Crystal record: MoReS3Te (P3m1)

The starting structure is that of MoS2 (P6_3/mmc), with 1/2 of the Mo replaced by Re and 1/4 of the S replaced by Te in one ordered arrangement.

Structure relaxed by PBE+D3(BJ) in the program VASP.

Computing times, on virtual CPUs of a shared server
Method | k-points | One run
PBE+D3(BJ) (VASP) | 12×12×3 | not given
r2SCAN (GPAW) | 12×12×3 | 3.1 min on 6 CPUs
One run is the wall time to compute the 6-atom cell from scratch, at fixed geometry with those k-points, plus any analysis of its bands, orbitals and charges, which differs between methods.

A machine-learned potential finds that this structure, once disturbed, distorts and gains at least 32 meV per atom. The density of states is a broadened average over interpolated bands, and can be 20% or more from the value at the Fermi level itself. The formation energy's elemental references include the S8 molecule.

Property | PBE+D3(BJ)
Formation energy (eV/atom) | −0.470
Volume per atom (Å³) | 19.06
Density of states at E_F (states/eV per atom) | 0.50

It has no band gap in PBE+D3(BJ), and the states at the Fermi level are mainly Re d.

The crystal is trigonal, P3m1 (No. 156), with a = 3.288 Å, c = 12.215 Å. Its sites are S 1b (1/3, 2/3, 0.6096), 1a (0, 0, 0.3759), 1a (0, 0, 0.1376); Mo 1a (0, 0, 0.7311); Te 1b (1/3, 2/3, 0.8893); Re 1b (1/3, 2/3, 0.2566).